Relaxed structures: Pt4Ni4Ge3Si5

In Pt4Ni4Ge3Si5, one Ni atom in 8 (next to 4 Pt and 6 Si) was replaced by Fe, Co or Cu. All runs used one cell of 32 atoms, in which the atoms and the lattice relaxed.

Pt4Ni4Ge3Si5 (Pm), relaxed in PBEsol:
{"group": "Pm", "cell": {"a": 5.391, "b": 3.505, "c": 11.752, "beta": 90.53}, "sites": [["Ge", "1a", 0.3045, 0, 0.4516], ["Ge", "1b", 0.1755, 0.5, 0.2207], ["Ge", "1b", 0.6954, 0.5, 0.5392], ["Ni", "1a", 0.9986, 0, 0.5968], ["Ni", "1b", 0.0022, 0.5, 0.8979], ["Ni", "1b", 0.5162, 0.5, 0.3476], ["Ni", "1b", 0.9997, 0.5, 0.4032], ["Pt", "1a", 0.4922, 0, 0.6585], ["Pt", "1a", 0.5066, 0, 0.1565], ["Pt", "1a", 0.9961, 0, 0.0866], ["Pt", "1b", 0.5016, 0.5, 0.8488], ["Si", "1a", 0.3108, 0, 0.9533], ["Si", "1a", 0.8058, 0, 0.3086], ["Si", "1a", 0.841, 0, 0.7879], ["Si", "1b", 0.1649, 0.5, 0.7055], ["Si", "1b", 0.6889, 0.5, 0.0374]]}

Fe substituting for Ni (next to 4 Pt and 6 Si) in Pt4Ni4Ge3Si5 (Pm), 1 in 8, relaxed in PBEsol:
32
Lattice="-5.3596 3.4972 0.0252 5.3596 3.4972 -0.0252 0.0543 -3.4972 -11.8095" pbc="T T T"
Si -1.558 0.037 -11.215
Si 3.802 -0.037 -11.24
Ni 0.041 -1.749 -10.602
Fe 0.028 1.749 -10.575
Pt -2.695 1.749 -10.014
Pt 2.758 1.749 -10.044
Si 0.886 0.033 -9.329
Si 0.886 3.465 -9.329
Si -0.835 1.749 -8.383
Si -0.843 -1.749 -8.332
Pt -2.61 0.01 -7.765
Pt 2.75 -0.01 -7.79
Ni 0.036 -0.005 -7.052
Ni 0.036 3.502 -7.052
Ge 1.657 1.749 -6.387
Ge -3.702 1.749 -6.338
Ge -1.612 0.002 -5.335
Ge -1.612 3.495 -5.335
Ni 0.024 1.749 -4.764
Ni 0.012 5.246 -4.758
Ni -2.751 1.749 -4.095
Ni 2.611 1.749 -4.134
Si 1.052 0.002 -3.624
Si 1.052 3.495 -3.624
Ge -0.927 1.749 -2.614
Ge -0.947 5.246 -2.598
Pt -2.704 3.476 -1.821
Pt 2.656 3.518 -1.846
Pt 0.027 0.012 -1.049
Pt 0.027 3.485 -1.049
Si 1.681 1.749 -0.458
Si 1.641 5.246 -0.401

Co substituting for Ni (next to 4 Pt and 6 Si) in Pt4Ni4Ge3Si5 (Pm), 1 in 8, relaxed in PBEsol:
32
Lattice="-5.3688 3.5028 0.0256 5.3688 3.5028 -0.0256 0.0554 -3.5028 -11.773" pbc="T T T"
Si -1.585 0.022 -11.193
Si 3.783 -0.022 -11.218
Ni 0.04 -1.751 -10.575
Co 0.035 1.751 -10.549
Pt -2.672 1.751 -9.98
Pt 2.741 1.751 -10.007
Si 0.888 0.021 -9.299
Si 0.888 3.482 -9.299
Si -0.842 -1.751 -8.308
Si -0.84 1.751 -8.332
Pt 2.756 -0.003 -7.768
Pt -2.613 0.003 -7.743
Ni 0.038 -0.001 -7.032
Ni 0.038 3.504 -7.032
Ge 1.661 1.751 -6.363
Ge -3.703 1.751 -6.326
Ge -1.613 0.002 -5.315
Ge -1.613 3.501 -5.315
Ni 0.025 1.751 -4.745
Ni 0.017 5.254 -4.747
Ni -2.752 1.751 -4.08
Ni 2.616 1.751 -4.113
Si 1.059 0 -3.626
Si 1.059 3.503 -3.626
Ge -0.927 1.751 -2.595
Ge -0.938 5.254 -2.59
Pt -2.709 3.49 -1.821
Pt 2.66 3.515 -1.846
Pt 0.027 0.004 -1.028
Pt 0.027 3.498 -1.028
Si 1.68 1.751 -0.455
Si 1.655 5.254 -0.415

Cu substituting for Ni (next to 4 Pt and 6 Si) in Pt4Ni4Ge3Si5 (Pm), 1 in 8, relaxed in PBEsol:
32
Lattice="-5.393 3.5155 0.0201 5.393 3.5155 -0.0201 0.0437 -3.5155 -11.7903" pbc="T T T"
Si -1.67 -0.034 -11.26
Si 3.723 0.034 -11.28
Ni 0.024 -1.758 -10.575
Cu 0.017 1.758 -10.621
Pt -2.637 1.758 -10.005
Pt 2.701 1.758 -10.021
Si 0.901 -0.036 -9.254
Si 0.901 3.552 -9.254
Si -0.869 -1.758 -8.307
Si -0.857 1.758 -8.283
Pt 2.777 0.001 -7.767
Pt -2.616 -0.001 -7.747
Ni 0.037 -0.002 -7.028
Ni 0.037 3.518 -7.028
Ge 1.67 1.758 -6.356
Ge -3.732 1.758 -6.344
Ge -1.612 -0.003 -5.311
Ge -1.612 3.518 -5.311
Ni 0.02 1.758 -4.753
Ni 0.03 5.273 -4.74
Ni -2.765 1.758 -4.096
Ni 2.628 1.758 -4.109
Si 1.063 0.003 -3.648
Si 1.063 3.512 -3.648
Ge -0.943 1.758 -2.606
Ge -0.928 5.273 -2.603
Pt 2.667 3.497 -1.863
Pt -2.726 3.534 -1.843
Pt 0.021 0.002 -1.027
Pt 0.021 3.514 -1.027
Si 1.699 5.273 -0.497
Si 1.666 1.758 -0.433
